Relaxed structures: Sc2BiSbO8

In Sc2BiSbO8, every Sc atom was replaced by Al or Y. Each began in the structure of Sc2BiSbO8, and the atoms and the lattice relaxed within its symmetry.

Sc2BiSbO8 (Cmmm), relaxed in LDA (GPAW):
{"group": "Cmmm", "cell": {"a": 6.582, "b": 6.829, "c": 6.358}, "sites": [["Bi", "2a", 0, 0, 0], ["O", "4g", 0.1924, 0.5, 0], ["O", "4h", 0.2043, 0.5, 0.5], ["O", "8n", 0, 0.1922, 0.2628], ["Sb", "2d", 0, 0, 0.5], ["Sc", "4l", 0, 0.5, 0.2563]]}

Sc2BiSbO8 (Cmmm), relaxed in BLYP (SIESTA):
{"group": "Cmmm", "cell": {"a": 6.831, "b": 7.126, "c": 6.677}, "sites": [["Bi", "2a", 0, 0, 0], ["O", "4g", 0.1847, 0.5, 0], ["O", "4h", 0.1993, 0.5, 0.5], ["O", "8n", 0, 0.1945, 0.2645], ["Sb", "2d", 0, 0, 0.5], ["Sc", "4l", 0, 0.5, 0.2574]]}

Al2BiSbO8 (Cmmm), relaxed in LDA (GPAW):
{"group": "Cmmm", "cell": {"a": 6.317, "b": 6.433, "c": 6.154}, "sites": [["Al", "4l", 0, 0.5, 0.2574], ["Bi", "2a", 0, 0, 0], ["O", "4g", 0.1789, 0.5, 0], ["O", "4h", 0.1911, 0.5, 0.5], ["O", "8n", 0, 0.2061, 0.2624], ["Sb", "2d", 0, 0, 0.5]]}

Al2BiSbO8 (Cmmm), relaxed in BLYP (SIESTA):
{"group": "Cmmm", "cell": {"a": 6.574, "b": 6.698, "c": 6.429}, "sites": [["Al", "4l", 0, 0.5, 0.2587], ["Bi", "2a", 0, 0, 0], ["O", "4g", 0.1723, 0.5, 0], ["O", "4h", 0.1865, 0.5, 0.5], ["O", "8n", 0, 0.2087, 0.2639], ["Sb", "2d", 0, 0, 0.5]]}

Y2BiSbO8 (Cmmm), relaxed in r2SCAN (VASP):
{"group": "Cmmm", "cell": {"a": 6.917, "b": 7.223, "c": 6.657}, "sites": [["Bi", "2a", 0, 0, 0], ["O", "4g", 0.2054, 0.5, 0], ["O", "4h", 0.218, 0.5, 0.5], ["O", "8n", 0, 0.1821, 0.2636], ["Sb", "2d", 0, 0, 0.5], ["Y", "4l", 0, 0.5, 0.256]]}

Y2BiSbO8 (Cmmm), relaxed in LDA (GPAW):
{"group": "Cmmm", "cell": {"a": 6.822, "b": 7.115, "c": 6.574}, "sites": [["Bi", "2a", 0, 0, 0], ["O", "4g", 0.2048, 0.5, 0], ["O", "4h", 0.217, 0.5, 0.5], ["O", "8n", 0, 0.1832, 0.2626], ["Sb", "2d", 0, 0, 0.5], ["Y", "4l", 0, 0.5, 0.2555]]}

Y2BiSbO8 (Cmmm), relaxed in BLYP (SIESTA):
{"group": "Cmmm", "cell": {"a": 7.064, "b": 7.43, "c": 6.924}, "sites": [["Bi", "2a", 0, 0, 0], ["O", "4g", 0.1967, 0.5, 0], ["O", "4h", 0.2114, 0.5, 0.5], ["O", "8n", 0, 0.1853, 0.2644], ["Sb", "2d", 0, 0, 0.5], ["Y", "4l", 0, 0.5, 0.256]]}

Al2BiSbO8 (Cmmm), held on the lattice of Sc2BiSbO8, relaxed in r2SCAN (VASP):
{"group": "Cmmm", "cell": {"a": 6.675, "b": 6.933, "c": 6.444}, "sites": [["Al", "4l", 0, 0.5, 0.2605], ["Bi", "2a", 0, 0, 0], ["O", "4g", 0.1759, 0.5, 0], ["O", "4h", 0.1888, 0.5, 0.5], ["O", "8n", 0, 0.1988, 0.2655], ["Sb", "2d", 0, 0, 0.5]]}

Al2BiSbO8 (Cmmm), held on the lattice of Sc2BiSbO8, relaxed in PBEsol (VASP):
{"group": "Cmmm", "cell": {"a": 6.666, "b": 6.93, "c": 6.438}, "sites": [["Al", "4l", 0, 0.5, 0.2591], ["Bi", "2a", 0, 0, 0], ["O", "4g", 0.1749, 0.5, 0], ["O", "4h", 0.1878, 0.5, 0.5], ["O", "8n", 0, 0.1997, 0.2646], ["Sb", "2d", 0, 0, 0.5]]}

Al2BiSbO8 (Cmmm), held on the lattice of Sc2BiSbO8, relaxed in LDA (GPAW):
{"group": "Cmmm", "cell": {"a": 6.582, "b": 6.83, "c": 6.358}, "sites": [["Al", "4l", 0, 0.5, 0.2586], ["Bi", "2a", 0, 0, 0], ["O", "4g", 0.1769, 0.5, 0], ["O", "4h", 0.1892, 0.5, 0.5], ["O", "8n", 0, 0.1994, 0.2641], ["Sb", "2d", 0, 0, 0.5]]}

Al2BiSbO8 (Cmmm), held on the lattice of Sc2BiSbO8, relaxed in BLYP (SIESTA):
{"group": "Cmmm", "cell": {"a": 6.831, "b": 7.126, "c": 6.678}, "sites": [["Al", "4l", 0, 0.5, 0.2607], ["Bi", "2a", 0, 0, 0], ["O", "4g", 0.1682, 0.5, 0], ["O", "4h", 0.1831, 0.5, 0.5], ["O", "8n", 0, 0.2022, 0.2664], ["Sb", "2d", 0, 0, 0.5]]}
